Relaxed structures: Ta2CN

One point defect at a time was put into Ta2CN: C vacancy; Ta vacancy (next to 3 C and 3 N). The perfect cell has 32 atoms. Its lattice was held, and the atoms relaxed.

Ta2CN (P-3m1), relaxed in r2SCAN (VASP):
{"group": "P-3m1", "cell": {"a": 3.012, "c": 11.472}, "sites": [["C", "2d", "1/3", "2/3", 0.6256], ["N", "2d", "1/3", "2/3", 0.1243], ["Ta", "1a", 0, 0, 0], ["Ta", "1b", 0, 0, 0.5], ["Ta", "2c", 0, 0, 0.2527]]}

A neutral C vacancy in Ta2CN (P-3m1), 32-atom cell, relaxed in r2SCAN (VASP):
{"group": "P3m1", "cell": {"a": 6.024, "c": 11.472}, "sites": [["C", "1b", "1/3", "2/3", 0.3806], ["C", "3d", 0.3329, 0.1665, 0.3734], ["C", "3d", 0.5001, 0.0002, 0.6246], ["N", "1a", 0, 0, 0.1321], ["N", "1b", "1/3", "2/3", 0.878], ["N", "3d", 0.3366, 0.1683, 0.8733], ["N", "3d", 0.5002, 0.0005, 0.1211], ["Ta", "1c", "2/3", "1/3", 0.2513], ["Ta", "1c", "2/3", "1/3", 0.4979], ["Ta", "1c", "2/3", "1/3", 0.7474], ["Ta", "1c", "2/3", "1/3", 0.9993], ["Ta", "3d", 0.1563, 0.3127, 0.0007], ["Ta", "3d", 0.1665, 0.333, 0.4996], ["Ta", "3d", 0.1688, 0.3377, 0.2528], ["Ta", "3d", 0.174, 0.348, 0.7503]]}

A neutral C vacancy in Ta2CN (P-3m1), 32-atom cell, relaxed in PBEsol (Quantum ESPRESSO):
{"group": "P3m1", "cell": {"a": 5.97, "c": 11.451}, "sites": [["C", "1b", "1/3", "2/3", 0.378], ["C", "3d", 0.3325, 0.1662, 0.374], ["C", "3d", 0.5001, 0.0002, 0.6256], ["N", "1a", 0, 0, 0.1254], ["N", "1b", "1/3", "2/3", 0.8729], ["N", "3d", 0.3349, 0.1675, 0.8756], ["N", "3d", 0.5, 0, 0.1234], ["Ta", "1c", "2/3", "1/3", 0.0002], ["Ta", "1c", "2/3", "1/3", 0.2513], ["Ta", "1c", "2/3", "1/3", 0.4985], ["Ta", "1c", "2/3", "1/3", 0.7497], ["Ta", "3d", 0.1645, 0.329, 0], ["Ta", "3d", 0.1662, 0.3324, 0.2518], ["Ta", "3d", 0.1676, 0.3351, 0.4994], ["Ta", "3d", 0.1704, 0.3407, 0.7496]]}

A neutral Ta vacancy (next to 3 C and 3 N) in Ta2CN (P-3m1), 32-atom cell, relaxed in r2SCAN (VASP):
{"group": "P3m1", "cell": {"a": 6.024, "c": 11.472}, "sites": [["C", "1b", "1/3", "2/3", 0.6308], ["C", "1c", "2/3", "1/3", 0.3773], ["C", "3d", 0.1646, 0.3293, 0.3762], ["C", "3d", 0.3507, 0.1754, 0.6253], ["N", "1b", "1/3", "2/3", 0.119], ["N", "1c", "2/3", "1/3", 0.8713], ["N", "3d", 0.1737, 0.3475, 0.8786], ["N", "3d", 0.3298, 0.1649, 0.1206], ["Ta", "1a", 0, 0, 0.2544], ["Ta", "1a", 0, 0, 0.5206], ["Ta", "1a", 0, 0, 0.9832], ["Ta", "3d", 0.5004, 0.0008, 0.2532], ["Ta", "3d", 0.5005, 0.001, 0.5012], ["Ta", "3d", 0.5013, 0.0026, 0.7447], ["Ta", "3d", 0.5015, 0.003, 0.9985]]}

A neutral Ta vacancy (next to 3 C and 3 N) in Ta2CN (P-3m1), 32-atom cell, relaxed in PBEsol (Quantum ESPRESSO):
{"group": "P3m1", "cell": {"a": 5.97, "c": 11.451}, "sites": [["C", "1b", "1/3", "2/3", 0.6307], ["C", "1c", "2/3", "1/3", 0.377], ["C", "3d", 0.1645, 0.329, 0.376], ["C", "3d", 0.3523, 0.1762, 0.6252], ["N", "1b", "1/3", "2/3", 0.1209], ["N", "1c", "2/3", "1/3", 0.8732], ["N", "3d", 0.1738, 0.3475, 0.8776], ["N", "3d", 0.33, 0.165, 0.1207], ["Ta", "1a", 0, 0, 0.2527], ["Ta", "1a", 0, 0, 0.5184], ["Ta", "1a", 0, 0, 0.9848], ["Ta", "3d", 0.0005, 0.5002, 0.9986], ["Ta", "3d", 0.5003, 0.0006, 0.5012], ["Ta", "3d", 0.5005, 0.0011, 0.2524], ["Ta", "3d", 0.5007, 0.0014, 0.7463]]}
